Bi2Sb2AsP3 (Cm)

This crystal was derived from BiSbAs2 (Pm) by replacing 75% of the As by P in an ordered pattern.

We optimised the atoms and lattice with plane-wave r2SCAN in VASP, keeping the symmetry. For comparison we relaxed it with PBEsol (VASP) and the machine-learned potential MACE-MPA-0.

Computing times, on virtual CPUs of a shared AMD EPYC server
Method | k-points | One run
r2SCAN (VASP) | 7×7×7 | 3.4 min on 6 CPUs
PBEsol (VASP) | 7×7×7 | 3.3 min on 2 CPUs
MS-PBEl (VASP) | 7×7×7 | 5 min on 4 CPUs
HSE06 (VASP) | 6×6×6 | 34 min on 16 CPUs
MACE-MPA-0 | n/a | under 1 s on 1 CPU
One run is the wall time to compute the 8-atom cell from scratch, at fixed geometry with those k-points, plus any analysis of its bands, orbitals and charges, which differs between methods. HSE06 (VASP) takes its exact exchange from every second k-point along each axis.

The formation energy's elemental references include orthorhombic P.

Formation energy (eV/atom): r2SCAN gives 0.071, PBEsol gives 0.047, MACE-MPA-0 gives 0.070
Volume per atom (Å³): r2SCAN gives 25.88, PBEsol gives 24.43, MACE-MPA-0 gives 26.28
Bulk modulus (GPa): MACE-MPA-0 gives 37

It has no band gap in r2SCAN.

At 0 K, MACE-MPA-0 finds no imaginary vibration in a supercell of 64 atoms. In r2SCAN it is unstable against its elements.

The crystal is monoclinic (Cm). Its primitive cell in POSCAR format:
Bi2Sb2AsP3
1.0
-4.3244 4.0446 0.0327
-4.3244 -4.0446 0.0327
3.8094 0 5.8908
As P Sb Bi
1 3 2 2
Direct
0.7989 0.7989 0.5282
0.3079 0.3079 0.5264
0.06 0.5572 0.0492
0.5572 0.06 0.0492
0.2445 0.7332 0.4878
0.7332 0.2445 0.4878
0.9996 0.9996 0.0086
0.4951 0.4951 0.9939

Bi has 1 As at 2.84 to 3.22 and 5 P at 2.73 to 3.24 Å; Sb has 2 As at 2.75 to 3.22 and 4 P at 2.60 to 3.39 Å.